Relaxed structures: Ta2O5

One point defect at a time was put into Ta2O5: O vacancy (site 8 of 11); Ta vacancy (site 2 of 5). The perfect cell has 42 atoms. Its lattice was held, and the atoms relaxed.

A neutral O vacancy (site 8 of 11) in Ta2O5 (Cm), 42-atom cell, relaxed in r2SCAN (VASP):
41
Lattice="0 -7.0042 0 -6.3349 3.5021 -0.0004 1.2363 -3.5021 -12.1706" pbc="T T T"
Ta 1.057 -8.814 -12.058
Ta 1.057 -5.194 -12.058
Ta -1.891 -3.502 -12.017
O -0.85 -8.369 -11.87
O -0.85 -5.639 -11.87
O 0.054 -3.502 -11.466
O -2.62 -7.004 -10.353
O -4.71 -5.348 -10.093
O -2.5 -3.502 -10.109
O -4.71 -1.656 -10.093
Ta -4.298 -3.502 -9.608
Ta -3.823 0 -8.922
O 0.756 -3.502 -8.071
O -5.119 -3.502 -7.879
O -3.062 -5.626 -7.845
O -3.062 -1.378 -7.845
O -1.806 -3.502 -6.564
O -0.762 -5.594 -6.288
Ta 0.193 -3.502 -6.252
O -0.762 -1.41 -6.288
Ta 0.571 -7.004 -6.019
Ta -2.821 -5.152 -5.976
Ta -2.821 -1.852 -5.976
O -4.79 -5.547 -5.901
O -4.79 -1.457 -5.901
O -3.807 -3.502 -5.376
O -2.757 0 -5.253
O -0.061 -3.502 -4.319
O 0.011 -7.004 -4.042
O -2.157 -5.115 -3.957
O -2.157 -1.889 -3.957
Ta -1.756 0 -3.488
Ta -1.234 -3.502 -2.851
O -2.954 -3.502 -1.92
O -0.428 -4.858 -1.754
O -0.428 -2.146 -1.754
O -2.425 0 -1.722
O -5.509 -3.502 -0.414
O -4.409 -1.417 -0.191
O -4.409 1.417 -0.191
Ta -3.503 -3.502 -0.11

A neutral O vacancy (site 8 of 11) in Ta2O5 (Cm), 42-atom cell, relaxed in LDA (VASP):
41
Lattice="0 -6.9094 0 -6.2859 3.4547 0.0046 1.2363 -3.4547 -12.0936" pbc="T T T"
Ta 1.069 -8.687 -11.987
Ta 1.069 -5.132 -11.987
Ta -1.82 -3.455 -11.913
O -0.843 -8.283 -11.808
O -0.843 -5.536 -11.808
O 0.104 -3.455 -11.348
O -2.581 -6.909 -10.297
O -4.651 -5.276 -10.02
O -2.431 -3.455 -10.023
O -4.651 -1.633 -10.02
Ta -4.221 -3.455 -9.514
Ta -3.801 0 -8.884
O 0.739 -3.455 -8.039
O -3.05 -5.539 -7.799
O -5.052 -3.455 -7.804
O -3.05 -1.37 -7.799
O -1.828 -3.455 -6.573
O -0.768 -5.504 -6.236
Ta 0.143 -3.455 -6.24
O -0.768 -1.406 -6.236
Ta 0.593 -6.909 -5.959
O -4.769 -5.455 -5.878
Ta -2.811 -5.084 -5.935
Ta -2.811 -1.825 -5.935
O -4.769 -1.454 -5.878
O -3.764 -3.455 -5.278
O -2.75 0 -5.196
O -0.054 -3.455 -4.315
O 0.033 -6.909 -4.01
O -2.129 -5.041 -3.93
O -2.129 -1.868 -3.93
Ta -1.727 0 -3.448
Ta -1.223 -3.455 -2.849
O -2.926 -3.455 -1.916
O -0.426 -4.808 -1.752
O -0.426 -2.101 -1.752
O -2.388 0 -1.688
O -5.476 -3.455 -0.448
O -4.377 -1.405 -0.17
O -4.377 1.405 -0.17
Ta -3.502 -3.455 -0.12
